Relaxed structures: TlCdCrCl6

One point defect at a time was put into TlCdCrCl6: Cl vacancy; Cd-on-Cl antisite; Cl interstitial. The perfect cell has 27 atoms. Its lattice was held, and the atoms relaxed.

TlCdCrCl6 (P312), spin-polarized, relaxed in r2SCAN:
{"group": "P312", "cell": {"a": 6.527, "c": 6.998}, "sites": [["Cd", "1d", "1/3", "2/3", 0.5], ["Cl", "6l", 0.3823, 0.0311, 0.302], ["Cr", "1f", "2/3", "1/3", 0.5], ["Tl", "1a", 0, 0, 0]]}

A neutral Cl vacancy in TlCdCrCl6 (P312), 27-atom cell, spin-polarized, relaxed in r2SCAN:
26
Lattice="-3.2637 -5.6529 6.9984 6.5274 0 6.9984 -3.2637 5.6529 6.9984" pbc="T T T"
Cl 3.811 0.02 4.787
Cl -2.216 0.179 4.921
Cl -2.183 3.564 4.885
Tl 0.081 -0.014 7.065
Cl -1.228 -2.411 8.913
Cl -4.03 0.183 8.878
Cl -1.35 2.269 8.854
Cl 5.129 1.958 9.147
Cl 1.852 -3.623 9.202
Cl 2.171 3.428 9.244
Cl 2.322 0.141 9.331
Cr -3.247 1.927 10.265
Cd -3.27 -1.832 10.417
Cd 3.291 -1.936 10.624
Cr 3.312 1.855 10.615
Cr -0.014 -3.494 10.666
Cd 0.032 3.442 10.696
Cl -2.127 0.288 11.532
Cl -5.07 1.793 11.73
Cl -2.336 3.585 11.685
Cl -1.915 -3.313 12.095
Cl 1.469 1.904 12.137
Cl 1.472 -2.298 12.408
Tl 2.895 -5.498 13.721
Tl -0.08 -0.163 14.035
Cl 2.091 3.513 15.988

A neutral Cl vacancy in TlCdCrCl6 (P312), 27-atom cell, spin-polarized, relaxed in PBEsol:
26
Lattice="-3.238 -5.6084 6.8382 6.476 0 6.8382 -3.238 5.6084 6.8382" pbc="T T T"
Cl 3.789 0.044 4.657
Cl -2.207 0.185 4.805
Cl -2.175 3.519 4.783
Tl 0.069 0.001 6.9
Cl -1.176 -2.346 8.716
Cl -4.01 0.199 8.697
Cl -1.355 2.217 8.672
Cl 1.826 -3.596 8.962
Cl 2.158 3.391 8.994
Cl 2.339 0.148 9.061
Cr -3.228 1.911 10.074
Cd -3.241 -1.815 10.184
Cr 3.291 1.841 10.347
Cr -0.013 -3.488 10.4
Cd 3.251 -1.916 10.373
Cd 0.038 3.417 10.448
Cl -2.162 0.28 11.345
Cl -5.037 1.817 11.518
Cl -2.3 3.542 11.467
Cl -1.893 -3.338 11.793
Cl 1.471 1.878 11.85
Cl 1.414 -2.277 12.109
Tl 2.87 -5.491 13.397
Tl -0.054 -0.142 13.717
Cl 2.095 3.48 15.632
Cl 1.856 -3.646 15.74

A neutral Cl vacancy in TlCdCrCl6 (P312), 27-atom cell, spin-polarized, relaxed in HSE06:
26
Lattice="-3.2816 -5.684 7.1229 6.5633 0 7.1229 -3.2816 5.684 7.1229" pbc="T T T"
Cl 3.849 0.022 4.783
Cl -2.23 0.195 4.945
Cl -2.215 3.56 4.924
Tl 0.057 -0.003 7.17
Cl -1.244 -2.373 9.096
Cl -4.081 0.206 9.149
Cl -1.364 2.212 9.128
Cl 1.86 -3.591 9.352
Cl 2.175 3.426 9.402
Cl 2.383 0.146 9.459
Cr -3.268 1.927 10.537
Cd -3.29 -1.851 10.617
Cr -0.014 -3.498 10.819
Cd 3.308 -1.936 10.791
Cr 3.336 1.861 10.759
Cd 0.045 3.454 10.887
Cl -2.221 0.261 11.821
Cl -2.304 3.554 11.949
Cl -5.108 1.862 11.98
Cl -1.925 -3.364 12.246
Cl 1.489 1.884 12.272
Cl 1.471 -2.282 12.562
Tl 2.875 -5.533 13.928
Tl -0.035 -0.168 14.288
Cl 1.876 -3.69 16.427
Cl 2.16 3.532 16.368

A neutral Cd-on-Cl antisite in TlCdCrCl6 (P312), 27-atom cell, spin-polarized, relaxed in r2SCAN:
27
Lattice="-3.2637 -5.6529 6.9984 6.5274 0 6.9984 -3.2637 5.6529 6.9984" pbc="T T T"
Cl 3.896 0.014 4.81
Cl -1.802 -3.674 5.025
Tl 6.095 0.012 6.843
Tl 0.084 -0.13 7
Cl -1.429 1.892 8.984
Cl 2.327 3.433 8.994
Cl -1.175 -2.29 9.096
Cl -4.2 0.116 9.229
Cl 2.442 0.113 9.184
Cl 1.863 -3.636 9.267
Cl 5.253 1.89 9.264
Cd -0.016 3.781 10.123
Cr -3.264 1.871 10.491
Cr 3.263 1.882 10.524
Cd -3.291 -1.891 10.621
Cr -0.013 -3.586 10.742
Cd 3.277 -1.88 10.698
Cl 1.258 2.041 11.739
Cl -2.181 3.569 11.68
Cl -2.302 0.226 11.902
Cl 4.214 3.563 11.908
Cl 4.108 0.254 12.021
Cl -1.935 -3.476 12.149
Cl 1.38 -2.202 12.396
Tl 0.188 0.113 13.959
Cd -3.839 0.218 15.156
Cl 2.117 3.43 16.128

A neutral Cd-on-Cl antisite in TlCdCrCl6 (P312), 27-atom cell, spin-polarized, relaxed in PBEsol:
27
Lattice="-3.238 -5.6084 6.8382 6.476 0 6.8382 -3.238 5.6084 6.8382" pbc="T T T"
Cl 3.912 0.053 4.739
Cl -1.816 -3.64 4.922
Tl 6.145 -0.076 6.714
Tl 0.063 -0.081 6.843
Cl -1.42 1.89 8.818
Cl 2.269 3.41 8.775
Cl -1.109 -2.257 8.868
Cl 2.432 0.131 8.923
Cl 1.864 -3.624 9.023
Cl -4.149 0.145 8.988
Cd -0.012 3.734 9.981
Cr 3.247 1.871 10.247
Cd -3.252 -1.876 10.332
Cr -3.244 1.853 10.284
Cd 3.246 -1.855 10.428
Cr 0.01 -3.592 10.456
Cl 1.299 2.012 11.511
Cl -2.162 3.499 11.507
Cl 4.204 3.512 11.617
Cl -2.339 0.202 11.674
Cl 4.11 0.259 11.703
Cl -1.913 -3.524 11.787
Cl 1.289 -2.137 12.033
Tl 0.139 0.105 13.644
Cd -3.939 0.257 14.989
Cl 1.946 -3.688 15.792
Cl 2.135 3.416 15.769

A neutral Cd-on-Cl antisite in TlCdCrCl6 (P312), 27-atom cell, spin-polarized, relaxed in HSE06:
27
Lattice="-3.2816 -5.684 7.1229 6.5633 0 7.1229 -3.2816 5.684 7.1229" pbc="T T T"
Cl 3.875 0.037 4.824
Cl -1.824 -3.711 5.049
Tl 6.062 0.048 6.912
Tl 0.091 -0.076 7.134
Cl -1.204 -2.255 9.249
Cl -1.429 1.943 9.206
Cl 2.293 3.432 9.259
Cl 1.863 -3.588 9.426
Cl 2.449 0.133 9.408
Cl -4.21 0.16 9.38
Cl 5.242 1.935 9.413
Cd 0.006 3.685 10.493
Cr -3.291 1.891 10.679
Cr 3.306 1.882 10.737
Cd -3.311 -1.88 10.754
Cr -0.021 -3.534 10.895
Cd 3.301 -1.898 10.869
Cl -2.216 3.558 11.928
Cl 1.344 2.009 12.043
Cl -2.329 0.234 12.054
Cl 4.269 3.568 12.088
Cl 4.195 0.244 12.173
Cl -1.944 -3.436 12.311
Cl 1.429 -2.22 12.602
Tl 0.156 0.028 14.225
Cd -3.852 0.015 15.347
Cl 2.16 3.478 16.459

A neutral Cl interstitial in TlCdCrCl6 (P312), 27-atom cell, spin-polarized, relaxed in r2SCAN:
28
Lattice="-3.2637 -5.6529 6.9984 6.5274 0 6.9984 -3.2637 5.6529 6.9984" pbc="T T T"
Cl 2.701 -0.038 2.975
Cl 0.767 -2.26 5.304
Cl -1.852 2.728 5.589
Cl 3.478 -0.658 7.192
Tl -0.563 -0.18 7.47
Cl -1.604 -2.937 8.635
Cl 1.755 -3.581 8.785
Cl -3.565 0.155 9.029
Cl -3.73 3.49 9.061
Cl 1.809 1.569 9.2
Cd 3.498 -1.897 9.484
Cl -1 2.153 9.763
Cr -0.016 -3.436 10.352
Cl 0.312 -1.148 10.529
Cd -3.295 -1.926 10.604
Cr -3.09 1.832 10.649
Cl 2.513 4.339 10.81
Cr 3.09 2.087 10.974
Cl 3.716 -0.179 11.354
Cd 0.023 3.976 11.833
Cl -1.738 -3.364 12.006
Cl 1.414 -3.771 12.144
Cl -2.705 0.115 12.182
Cl 1.37 1.827 12.543
Tl 0.214 -1.294 13.611
Tl -6.278 -0.022 13.713
Cl 1.534 -3.307 16.323
Cl 1.242 1.958 18.318

A neutral Cl interstitial in TlCdCrCl6 (P312), 27-atom cell, spin-polarized, relaxed in PBEsol:
28
Lattice="-3.238 -5.6084 6.8382 6.476 0 6.8382 -3.238 5.6084 6.8382" pbc="T T T"
Cl 2.605 -0.029 2.927
Cl 0.61 -2.132 5.151
Cl -1.807 2.798 5.421
Cl 3.309 -0.802 6.958
Tl -0.333 -0.11 7.501
Cl -1.45 -2.816 8.487
Cl -3.632 0.239 8.812
Cl 1.941 1.681 8.763
Cl -3.817 3.481 8.813
Cd 3.299 -1.856 9.297
Cl -1.07 2.023 9.659
Cr 0.05 -3.462 10.142
Cl 0.677 -1.25 10.283
Cd -3.247 -1.757 10.388
Cr -3.223 1.926 10.397
Cr 3.177 2.131 10.6
Cl 3.874 -0.04 10.987
Cd -0.045 3.769 11.464
Cl -1.69 -3.231 11.714
Cl 1.303 -3.889 11.974
Cl -2.813 0.231 11.964
Cl 1.47 1.793 12.103
Tl -6.249 -0.127 13.269
Tl -0.015 -1.642 13.793
Cl -1.471 1.815 15.478
Cl 1.682 -3.224 15.874
Cl -0.702 -1.266 17.287
Cl 1.092 2.01 17.954
